Relaxed structures: In4AlP4Sb

Films of In4AlP4Sb were cut with (010) or (100) faces. Each has the bulk's composition, and bare surfaces. Indices refer to the conventional cell of the ordered crystal (Imm2). The in-plane lattice was held at the bulk's, and all atoms relaxed.

In4AlP4Sb (Imm2), relaxed in HSE06:
{"group": "Imm2", "cell": {"a": 4.199, "b": 4.2, "c": 29.67}, "sites": [["Al", "2a", 0, 0, 0.5957], ["In", "2a", 0, 0, 0.0047], ["In", "2a", 0, 0, 0.1868], ["In", "2a", 0, 0, 0.4059], ["In", "2a", 0, 0, 0.8069], ["P", "2b", 0, 0.5, 0.1369], ["P", "2b", 0, 0.5, 0.3564], ["P", "2b", 0, 0.5, 0.5545], ["P", "2b", 0, 0.5, 0.9553], ["Sb", "2b", 0, 0.5, 0.7469]]}

The (010) surface of In4AlP4Sb (Imm2), 8.4 Å film, relaxed in HSE06:
40
Lattice="4.1995 0 0 0 29.6685 0 0 0 19.2844" pbc="T T F"
P 0 10.741 6.017
P 0 3.82 6.123
Sb 0 22.23 6.214
P 0 28.153 6.397
In 2.1 9.452 6.549
P 0 16.683 6.584
Al 2.1 2.928 6.879
In 2.1 15.405 7.103
In 2.1 26.974 7.156
In 2.1 20.79 7.252
In 0 5.431 8.104
Sb 2.1 7.238 8.236
In 0 11.898 8.3
In 0 29.584 8.51
P 2.1 1.399 8.645
P 2.1 13.358 8.561
Al 0 17.687 8.713
In 0 23.671 8.657
P 2.1 18.924 8.936
P 2.1 25.155 8.899
P 0 4.089 10.349
P 0 10.321 10.386
Al 2.1 2.853 10.572
In 2.1 8.837 10.628
P 0 16.233 10.64
P 0 28.192 10.724
In 2.1 14.749 10.774
Sb 0 22.072 11.049
In 2.1 26.732 10.985
In 2.1 20.265 11.181
In 0 5.955 12.032
In 0 12.14 12.129
In 0 0.571 12.182
Al 0 17.762 12.405
P 2.1 1.849 12.701
In 0 24.286 12.735
P 2.1 13.319 12.887
Sb 2.1 7.395 13.07
P 2.1 18.654 13.161
P 2.1 25.575 13.267

The (010) surface of In4AlP4Sb (Imm2), 8.4 Å film, relaxed in PBEsol:
40
Lattice="4.1891 0 0 0 29.5017 0 0 0 19.2844" pbc="T T F"
P 0 10.693 6.009
P 0 3.798 6.105
Sb 0 22.115 6.22
P 0 28.005 6.403
In 2.095 9.409 6.572
P 0 16.604 6.565
Al 2.095 2.915 6.892
In 2.095 15.332 7.122
In 2.095 26.833 7.191
In 2.095 20.689 7.283
In 0 5.379 8.101
Sb 2.095 7.185 8.237
In 0 11.821 8.298
In 0 29.411 8.526
P 2.095 13.274 8.559
P 2.095 1.385 8.659
Al 0 17.585 8.705
In 0 23.526 8.668
P 2.095 18.809 8.943
P 2.095 25.002 8.915
P 0 4.058 10.342
P 0 10.251 10.369
Al 2.095 2.834 10.579
In 2.095 8.775 10.616
P 0 16.136 10.625
P 0 28.025 10.726
In 2.095 14.66 10.759
Sb 0 21.936 11.047
In 2.095 26.572 10.986
In 2.095 20.129 11.183
In 0 5.938 12.001
In 0 12.082 12.093
In 0 0.581 12.162
Al 0 17.666 12.392
P 2.095 1.853 12.719
In 0 24.16 12.712
P 2.095 13.254 12.882
Sb 2.095 7.364 13.064
P 2.095 18.549 13.18
P 2.095 25.444 13.275

The (010) surface of In4AlP4Sb (Imm2), 8.4 Å film, relaxed in r2SCAN:
40
Lattice="4.2038 0 0 0 29.6989 0 0 0 19.2844" pbc="T T F"
P 0 10.762 6.008
P 0 3.808 6.121
Sb 0 22.26 6.214
P 0 28.187 6.398
In 2.102 9.471 6.543
P 0 16.706 6.58
Al 2.102 2.919 6.87
In 2.102 15.423 7.094
In 2.102 27.004 7.16
In 2.102 20.815 7.251
In 0 5.429 8.099
Sb 2.102 7.241 8.22
In 0 11.909 8.297
In 0 29.614 8.517
P 2.102 1.402 8.646
P 2.102 13.371 8.553
Al 0 17.707 8.711
In 0 23.689 8.666
P 2.102 18.941 8.933
P 2.102 25.178 8.903
P 0 4.091 10.352
P 0 10.329 10.382
Al 2.102 2.857 10.573
In 2.102 8.84 10.618
P 0 16.252 10.639
P 0 28.221 10.732
In 2.102 14.764 10.767
In 2.102 26.758 10.987
Sb 0 22.09 11.065
In 2.102 20.278 11.186
In 0 5.966 12.033
In 0 12.155 12.125
In 0 0.574 12.191
Al 0 17.769 12.414
P 2.102 1.857 12.705
In 0 24.32 12.741
P 2.102 13.338 12.887
Sb 2.102 7.411 13.071
P 2.102 18.657 13.163
P 2.102 25.611 13.277

The (100) surface of In4AlP4Sb (Imm2), 8.4 Å film, relaxed in HSE06:
40
Lattice="29.6685 0 0 0 4.2 0 0 0 19.2838" pbc="T T F"
P 25.62 0 5.891
P 18.652 0 6.199
Sb 7.297 0 6.343
P 1.957 0 6.47
P 13.208 0 6.483
In 19.965 2.1 6.612
In 26.777 2.1 6.675
In 14.481 2.1 7.065
Al 2.842 2.1 7.239
In 8.725 2.1 7.4
In 24.103 0 7.943
Sb 22.298 2.1 8.117
In 0.333 0 8.444
Al 17.722 0 8.364
P 28.524 2.1 8.486
P 16.489 2.1 8.585
In 5.856 0 8.784
In 12.048 0 8.759
P 4.364 2.1 9.01
P 10.59 2.1 9.084
P 25.424 0 10.2
P 19.199 0 10.273
In 20.69 2.1 10.5
In 26.882 2.1 10.525
P 1.654 0 10.699
P 13.69 0 10.798
In 15.168 2.1 10.84
Al 2.887 2.1 10.92
Sb 7.464 0 11.167
In 9.269 2.1 11.341
In 23.559 0 11.884
Al 17.676 0 12.045
In 29.315 0 12.218
In 11.943 0 12.609
In 5.13 0 12.672
P 16.791 2.1 12.814
P 28.042 2.1 12.8
Sb 22.131 2.1 12.941
P 3.818 2.1 13.085
P 10.786 2.1 13.393

The (100) surface of In4AlP4Sb (Imm2), 8.4 Å film, relaxed in PBEsol:
40
Lattice="29.5017 0 0 0 4.1894 0 0 0 19.2838" pbc="T T F"
P 25.531 0 5.768
P 18.465 0 6.12
P 2.045 0 6.489
Sb 7.251 0 6.48
In 19.782 2.095 6.546
P 13.021 0 6.563
In 26.665 2.095 6.606
In 14.307 2.095 7.137
Al 2.901 2.095 7.309
In 8.666 2.095 7.559
In 23.983 0 7.788
Sb 22.175 2.095 7.953
Al 17.59 0 8.308
In 0.381 0 8.422
P 28.408 2.095 8.418
P 16.372 2.095 8.571
In 5.859 0 8.938
In 11.969 0 8.886
P 4.371 2.095 9.126
P 10.525 2.095 9.241
P 25.276 0 10.043
P 19.122 0 10.157
In 20.61 2.095 10.346
In 26.72 2.095 10.398
P 1.621 0 10.713
P 13.657 0 10.866
In 15.132 2.095 10.862
Al 2.839 2.095 10.976
Sb 7.424 0 11.331
In 9.232 2.095 11.496
In 23.417 0 11.724
Al 17.652 0 11.975
In 29.058 0 12.146
In 5.031 0 12.738
In 11.914 0 12.678
P 27.771 2.095 12.72
P 16.795 2.095 12.795
Sb 22.002 2.095 12.804
P 3.714 2.095 13.164
P 10.781 2.095 13.516

The (100) surface of In4AlP4Sb (Imm2), 8.4 Å film, relaxed in r2SCAN:
40
Lattice="29.6989 0 0 0 4.2042 0 0 0 19.2838" pbc="T T F"
P 25.692 0 5.794
P 18.608 0 6.144
Sb 7.302 0 6.448
P 2.049 0 6.494
P 13.138 0 6.541
In 19.931 2.102 6.535
In 26.84 2.102 6.601
In 14.427 2.102 7.097
Al 2.916 2.102 7.274
In 8.736 2.102 7.503
In 24.134 0 7.819
Sb 22.318 2.102 7.971
Al 17.706 0 8.322
In 0.367 0 8.423
P 28.584 2.102 8.423
P 16.479 2.102 8.566
In 5.885 0 8.908
In 12.05 0 8.855
P 4.382 2.102 9.093
P 10.594 2.102 9.198
P 25.444 0 10.085
P 19.231 0 10.191
In 20.735 2.102 10.376
In 26.9 2.102 10.429
P 1.63 0 10.718
P 13.735 0 10.86
In 15.217 2.102 10.861
Al 2.857 2.102 10.962
Sb 7.469 0 11.313
In 9.285 2.102 11.464
In 23.585 0 11.781
Al 17.765 0 12.01
In 29.277 0 12.187
In 5.081 0 12.749
In 11.99 0 12.683
P 27.987 2.102 12.743
P 16.898 2.102 12.79
Sb 22.151 2.102 12.836
P 3.759 2.102 13.139
P 10.842 2.102 13.489
